Relaxed structures: Sn2GeSi

In Sn2GeSi, every Sn atom was replaced by C or Pb. Each began in the structure of Sn2GeSi, and the atoms and the lattice relaxed within its symmetry.

C2GeSi (R3m), relaxed in PBEsol (GPAW):
{"group": "R3m", "cell": {"a": 3.164, "c": 15.507}, "sites": [["C", "3a", 0, 0, 0.1285], ["C", "3a", 0, 0, 0.6215], ["Ge", "3a", 0, 0, 0.7503], ["Si", "3a", 0, 0, 0.2497]]}

Pb2GeSi (R3m), relaxed in PBEsol (GPAW):
{"group": "R3m", "cell": {"a": 4.417, "c": 21.607}, "sites": [["Ge", "3a", 0, 0, 0.7499], ["Pb", "3a", 0, 0, 0.1263], ["Pb", "3a", 0, 0, 0.6235], ["Si", "3a", 0, 0, 0.2502]]}

Pb2GeSi (R3m), held on the lattice of Sn2GeSi, relaxed in PBEsol (GPAW):
{"group": "R3m", "cell": {"a": 4.28, "c": 20.937}, "sites": [["Ge", "3a", 0, 0, 0.2503], ["Pb", "3a", 0, 0, 0.3765], ["Pb", "3a", 0, 0, 0.8736], ["Si", "3a", 0, 0, 0.7496]]}
